Trigonal Sr3PbSn2O9 from first principles

Sr3PbSn2O9 was derived from Ba3PbSn2O9 (P-3m1) by replacing Ba by Sr.

Method
The geometry is from HSE06 (VASP, 520 eV cutoff) under symmetry constraints. Single-point runs followed with r2SCAN+rVV10 (VASP). Values from r2SCAN (VASP) and the machine-learned potential MACE-MPA-0 follow a separate relaxation.

Computing times, on virtual CPUs of a shared AMD EPYC server
Method | k-points | One run
HSE06 (VASP) | 3×3×2 | 13 min on 16 CPUs
r2SCAN (VASP) | 6×6×4 | 4.2 min on 4 CPUs
r2SCAN+rVV10 (VASP) | 6×6×4 | 7.9 min on 2 CPUs
M06-SX (VASP) | 3×3×2 | 7.8 min on 16 CPUs
MACE-MPA-0 | n/a | under 1 s on 1 CPU
One run is the wall time to compute the 15-atom cell from scratch, at fixed geometry with those k-points, plus any analysis of its bands, orbitals and charges, which differs between methods. Semilocal runs correct the energies, forces and stresses of HSE06 (VASP) for a coarse k-mesh, and a single run's time leaves them out.

A machine-learned potential finds that this structure, once disturbed, distorts and gains at least 49 meV per atom. Spin-orbit coupling is left out of the properties listed below, though the crystal holds Pb. The HSE06 k-mesh is coarse, which can put its gap about 0.05 eV off.

Structure
The crystal is trigonal, P-3m1 (No. 164), with a = 5.811 Å, c = 7.123 Å. Its sites are O 3e (0, 1/2, 0), 6i (0.3397, 0.1699, 0.328); Sn 2d (2/3, 1/3, 0.162); Sr 1a (0, 0, 0), 2d (1/3, 2/3, 0.333); Pb 1b (0, 0, 1/2).

Stability
At 0 K, MACE-MPA-0 finds it unstable, with imaginary vibration at the zone centre (down to 151i cm⁻¹).

Properties
Band gap (eV): HSE06 gives 1.99, r2SCAN gives 0.91, r2SCAN+rVV10 gives 0.95
Formation energy (eV/atom): HSE06 gives −2.064, r2SCAN gives −2.262, MACE-MPA-0 gives −2.142
Volume per atom (Å³): HSE06 gives 13.89, r2SCAN gives 14.00, MACE-MPA-0 gives 14.53

In HSE06 the gap is indirect; the valence edge is mainly O p; the conduction edge is mainly Sn s, Pb s and O s. Local-orbital PBEsol in the program SIESTA disagrees on the band gap, giving 0.07 eV. PBEsol in the program VASP disagrees on the band gap, giving 0.24 eV.